Zr3TiC (Pm-3m)

This crystal was modelled from Zr3TiN (Pm-3m) by replacing N by C.

Method
Structure relaxed by r2SCAN in our DFT code. Relaxed separately: the hybrid HSE06 (our DFT code).

Computing times, on virtual CPUs of a shared AMD EPYC server
Method | k-points | One run
r2SCAN (our DFT code) | 9×9×9 | 25 s on 1 CPU
r2SCAN (VASP) | 9×9×9 | not given
r2SCAN+D3(BJ) (our DFT code) | 9×9×9 | 15 s on 1 CPU
TM (VASP) | 9×9×9 | not given
HSE06 (our DFT code) | 7×7×7 | 25 s on 4 CPUs
HSEsol+SOC (our DFT code) | 7×7×7 | 2 min on 8 CPUs
One run is the wall time to compute the 5-atom cell from scratch, at fixed geometry with those k-points, plus any analysis of its bands, orbitals and charges, which differs between methods.

The formation energy's elemental references include diamond-cubic C. The plasma energy is the unscreened one, from the bands' slopes on the Fermi surface, which was sampled on a fine grid of its own, and not on the k-mesh. It is not the plasmon's energy, which is shifted by transitions between bands. Among metals that have been measured, Drude fits to optical data mostly come within 10% of such values for simple and noble metals. They are up to about 40% lower for transition metals and their compounds, and lower still for strongly correlated ones. The product ρλ of resistivity and mean free path follows from the Fermi surface alone, which was sampled on a fine grid of its own, and not on the k-mesh. It assumes one mean free path λ for all electrons, and gives neither ρ nor λ by itself. The smaller it is, the less resistivity a thin film's or wire's surfaces add. As a guide to real films it is rough: among metals that have been measured, fits to resistivity against thickness match it for some, and are larger for most, at times tenfold. HSE06 tends to make a metal's bands too wide and its moments too large, so a GGA is often nearer to measurement.

Structure
The crystal is cubic (Pm-3m). Its primitive cell in POSCAR format:
Zr3TiC
1.0
4.5652 0 0
0 4.5652 0
0 0 4.5652
C Ti Zr
1 1 3
Direct
0.5 0.5 0.5
0 0 0
0 0.5 0.5
0.5 0 0.5
0.5 0.5 0

Properties
Property | Method and value
Formation energy (eV/atom) | r2SCAN gives −0.296, HSE06 gives −0.254
Volume per atom (Å³) | r2SCAN gives 19.03, HSE06 gives 18.84
Drude plasma energy (mean over directions), in eV | r2SCAN gives 3.43
Resistivity times mean free path, ρλ (mean over directions), in 10⁻¹⁶ Ω m² | r2SCAN gives 11.9

It has no band gap in r2SCAN, and the states at the Fermi level are mainly Ti d and Zr d. It has none in HSE06 or HSEsol+SOC either.

Stability
At 0 K, PBEsol in our DFT code finds an imaginary vibration in a supercell of 1080 atoms, which may only come from too few k-points, though local-orbital WC in the program SIESTA finds no imaginary vibration at the zone centre.